Mg4Ag4BiSb3 (P-43m)

Mg4Ag4BiSb3 was derived from MgAgSb (F-43m) by replacing 25% of the Sb by Bi in an ordered pattern.

We optimised the atoms and lattice with plane-wave PBEsol in VASP, keeping the symmetry. For comparison we relaxed it with the machine-learned potential PET-OMAD-S.

Computing times, on virtual CPUs of a shared Intel Xeon server
Method | k-points | One run
PBEsol (VASP) | 5×5×5 | 77 s on 1 CPU
PET-OMAD-S | n/a | under 1 s on 1 CPU
One run is the wall time to compute the 12-atom cell from scratch, at fixed geometry with those k-points, plus any analysis of its bands, orbitals and charges, which differs between methods.

PBEsol: This metal's shear constants change too much with the k-mesh or smearing to give. The thermal expansion is from quasi-harmonic theory to first order, for the perfect crystal. Against 85 measured crystals, PBEsol's mean coefficient was typically 8% off in insulators and 12% in metals, mostly too low, and one time in ten a quarter off or more. The phonons were computed in supercells, with k-meshes of their own and a smearing of 0.3 eV. The learned potential's expansion is only a rough guide: typically 10% off PBEsol's, and at times a third or more. A metal's electrons add a small part, which the learned potential leaves out. The heat capacity is that of harmonic phonons and any free electrons at the static lattice, with the work of expansion. Against 97 measured crystals, PBEsol's heat capacity was typically 1.5% off, and one time in ten 5% or more.

Method | Formation energy (eV/atom) | Volume per atom (Å³) | Mean linear thermal expansion coefficient at 300 K (10⁻⁶/K) | Heat capacity at constant pressure at 300 K (J/(K·mol of atoms))
PBEsol | −0.227 | 22.98 | 16.4 | 24.8
PET-OMAD-S | −0.221 | 23.00 | 20.2 | 25.0

It has no band gap in PBEsol.

At 0 K, PBEsol finds no imaginary vibration at the zone centre.

{"space_group": "P-43m (No. 215)", "abc_angstrom": [6.509, 6.509, 6.509], "angles": [90, 90, 90], "sites": [["Mg", "1b", 0.5, 0.5, 0.5], ["Mg", "3d", 0, 0, 0.5], ["Ag", "4e", 0.2547, 0.2547, 0.7453], ["Bi", "1a", 0, 0, 0], ["Sb", "3c", 0, 0.5, 0.5]]}